Relaxed structures: Sn5MgO6

Biaxial strain was applied to Sn5MgO6 in the (001) plane. Positive strain is tensile. Indices refer to the conventional cell of the ordered crystal (P4mm). The atoms and the rest of the lattice relaxed, so that the only stress is the imposed one.

Sn5MgO6 (P4mm), unstable to distortion according to a learned potential, relaxed in LDA (SIESTA):
{"group": "P4mm", "cell": {"a": 3.833, "c": 13.659}, "sites": [["Mg", "1b", 0.5, 0.5, 0.9572], ["O", "2c", 0, 0.5, 0.3305], ["O", "2c", 0, 0.5, 0.6686], ["O", "2c", 0, 0.5, 0.9909], ["Sn", "1a", 0, 0, 0.0721], ["Sn", "1a", 0, 0, 0.4128], ["Sn", "1a", 0, 0, 0.7515], ["Sn", "1b", 0.5, 0.5, 0.2444], ["Sn", "1b", 0.5, 0.5, 0.582]]}

Sn5MgO6 (P4mm), +0.75% biaxial strain in the (001) plane, relaxed in rev-vdW-DF2 (VASP):
{"group": "P4mm", "cell": {"a": 3.894, "c": 14.288}, "sites": [["Mg", "1b", 0.5, 0.5, 0.9665], ["O", "2c", 0, 0.5, 0.3294], ["O", "2c", 0, 0.5, 0.6648], ["O", "2c", 0, 0.5, 0.9955], ["Sn", "1a", 0, 0, 0.0724], ["Sn", "1a", 0, 0, 0.4077], ["Sn", "1a", 0, 0, 0.7438], ["Sn", "1b", 0.5, 0.5, 0.2477], ["Sn", "1b", 0.5, 0.5, 0.5826]]}

Sn5MgO6 (P4mm), +0.75% biaxial strain in the (001) plane, relaxed in LDA (SIESTA):
{"group": "P4mm", "cell": {"a": 3.861, "c": 13.524}, "sites": [["Mg", "1b", 0.5, 0.5, 0.9577], ["O", "2c", 0, 0.5, 0.3302], ["O", "2c", 0, 0.5, 0.6692], ["O", "2c", 0, 0.5, 0.99], ["Sn", "1a", 0, 0, 0.0713], ["Sn", "1a", 0, 0, 0.4127], ["Sn", "1a", 0, 0, 0.7524], ["Sn", "1b", 0.5, 0.5, 0.2443], ["Sn", "1b", 0.5, 0.5, 0.5827]]}

Sn5MgO6 (P4mm), +1.5% biaxial strain in the (001) plane, relaxed in r2SCAN+D3(BJ) (VASP):
{"group": "P4mm", "cell": {"a": 3.877, "c": 14.03}, "sites": [["Mg", "1b", 0.5, 0.5, 0.9678], ["O", "2c", 0, 0.5, 0.3293], ["O", "2c", 0, 0.5, 0.6644], ["O", "2c", 0, 0.5, 0.9964], ["Sn", "1a", 0, 0, 0.0727], ["Sn", "1a", 0, 0, 0.4073], ["Sn", "1a", 0, 0, 0.7432], ["Sn", "1b", 0.5, 0.5, 0.2471], ["Sn", "1b", 0.5, 0.5, 0.5816]]}

Sn5MgO6 (P4mm), +1.5% biaxial strain in the (001) plane, relaxed in LDA (SIESTA):
{"group": "P4mm", "cell": {"a": 3.89, "c": 13.394}, "sites": [["Mg", "1b", 0.5, 0.5, 0.9584], ["O", "2c", 0, 0.5, 0.3299], ["O", "2c", 0, 0.5, 0.6698], ["O", "2c", 0, 0.5, 0.989], ["Sn", "1a", 0, 0, 0.0705], ["Sn", "1a", 0, 0, 0.4126], ["Sn", "1a", 0, 0, 0.7533], ["Sn", "1b", 0.5, 0.5, 0.2442], ["Sn", "1b", 0.5, 0.5, 0.5835]]}

Sn5MgO6 (P4mm), +2.25% biaxial strain in the (001) plane, relaxed in r2SCAN+D3(BJ) (VASP):
{"group": "P4mm", "cell": {"a": 3.906, "c": 13.921}, "sites": [["Mg", "1b", 0.5, 0.5, 0.9686], ["O", "2c", 0, 0.5, 0.3288], ["O", "2c", 0, 0.5, 0.6651], ["O", "2c", 0, 0.5, 0.9956], ["Sn", "1a", 0, 0, 0.0718], ["Sn", "1a", 0, 0, 0.4069], ["Sn", "1a", 0, 0, 0.744], ["Sn", "1b", 0.5, 0.5, 0.2469], ["Sn", "1b", 0.5, 0.5, 0.5826]]}

Sn5MgO6 (P4mm), +2.25% biaxial strain in the (001) plane, relaxed in rev-vdW-DF2 (VASP):
{"group": "P4mm", "cell": {"a": 3.952, "c": 14.029}, "sites": [["Mg", "1b", 0.5, 0.5, 0.9673], ["O", "2c", 0, 0.5, 0.3288], ["O", "2c", 0, 0.5, 0.6663], ["O", "2c", 0, 0.5, 0.9935], ["Sn", "1a", 0, 0, 0.0704], ["Sn", "1a", 0, 0, 0.4075], ["Sn", "1a", 0, 0, 0.7457], ["Sn", "1b", 0.5, 0.5, 0.2475], ["Sn", "1b", 0.5, 0.5, 0.5844]]}

Sn5MgO6 (P4mm), +2.25% biaxial strain in the (001) plane, relaxed in LDA (SIESTA):
{"group": "P4mm", "cell": {"a": 3.919, "c": 13.259}, "sites": [["Mg", "1b", 0.5, 0.5, 0.959], ["O", "2c", 0, 0.5, 0.3295], ["O", "2c", 0, 0.5, 0.6705], ["O", "2c", 0, 0.5, 0.9881], ["Sn", "1a", 0, 0, 0.0697], ["Sn", "1a", 0, 0, 0.4125], ["Sn", "1a", 0, 0, 0.7542], ["Sn", "1b", 0.5, 0.5, 0.2441], ["Sn", "1b", 0.5, 0.5, 0.5843]]}

Sn5MgO6 (P4mm), +2.25% biaxial strain in the (001) plane, other dimensions held, relaxed in r2SCAN+D3(BJ) (VASP):
{"group": "P4mm", "cell": {"a": 3.906, "c": 14.237}, "sites": [["Mg", "1b", 0.5, 0.5, 0.9737], ["O", "2c", 0, 0.5, 0.0003], ["O", "2c", 0, 0.5, 0.3292], ["O", "2c", 0, 0.5, 0.6605], ["Sn", "1a", 0, 0, 0.0748], ["Sn", "1a", 0, 0, 0.4055], ["Sn", "1a", 0, 0, 0.7376], ["Sn", "1b", 0.5, 0.5, 0.2488], ["Sn", "1b", 0.5, 0.5, 0.5796]]}

Sn5MgO6 (P4mm), +2.25% biaxial strain in the (001) plane, other dimensions held, relaxed in rev-vdW-DF2 (VASP):
{"group": "P4mm", "cell": {"a": 3.952, "c": 14.403}, "sites": [["Mg", "1b", 0.5, 0.5, 0.9747], ["O", "2c", 0, 0.5, 0.0003], ["O", "2c", 0, 0.5, 0.3289], ["O", "2c", 0, 0.5, 0.6599], ["Sn", "1a", 0, 0, 0.0752], ["Sn", "1a", 0, 0, 0.4054], ["Sn", "1a", 0, 0, 0.7372], ["Sn", "1b", 0.5, 0.5, 0.2495], ["Sn", "1b", 0.5, 0.5, 0.5799]]}

Sn5MgO6 (P4mm), +2.25% biaxial strain in the (001) plane, other dimensions held, relaxed in LDA (SIESTA):
{"group": "P4mm", "cell": {"a": 3.919, "c": 13.659}, "sites": [["Mg", "1b", 0.5, 0.5, 0.9622], ["O", "2c", 0, 0.5, 0.3296], ["O", "2c", 0, 0.5, 0.6679], ["O", "2c", 0, 0.5, 0.9913], ["Sn", "1a", 0, 0, 0.0705], ["Sn", "1a", 0, 0, 0.4104], ["Sn", "1a", 0, 0, 0.7493], ["Sn", "1b", 0.5, 0.5, 0.2461], ["Sn", "1b", 0.5, 0.5, 0.5838]]}
